Relaxed structures: GeSb2Te4

In GeSb2Te4, every Sb atom was replaced by Sc or Ga. Each began in the structure of GeSb2Te4, and the atoms and the lattice relaxed within its symmetry.

GeGa2Te4 (I-4m2), unstable to distortion according to a learned potential, relaxed in PBEsol (VASP):
{"group": "I-4m2", "cell": {"a": 5.75, "c": 11.237}, "sites": [["Ga", "2b", 0, 0, 0.5], ["Ga", "2d", 0, 0.5, 0.75], ["Ge", "2a", 0, 0, 0], ["Te", "4e", 0, 0, 0.2529], ["Te", "4f", 0, 0.5, 0.5034]]}

GeGa2Te4 (I-4m2), held on the lattice of GeSb2Te4, relaxed in PBEsol (VASP):
{"group": "I-4m2", "cell": {"a": 6.016, "c": 11.886}, "sites": [["Ga", "2b", 0, 0, 0.5], ["Ga", "2d", 0, 0.5, 0.75], ["Ge", "2a", 0, 0, 0], ["Te", "4e", 0, 0, 0.2544], ["Te", "4f", 0, 0.5, 0.5177]]}
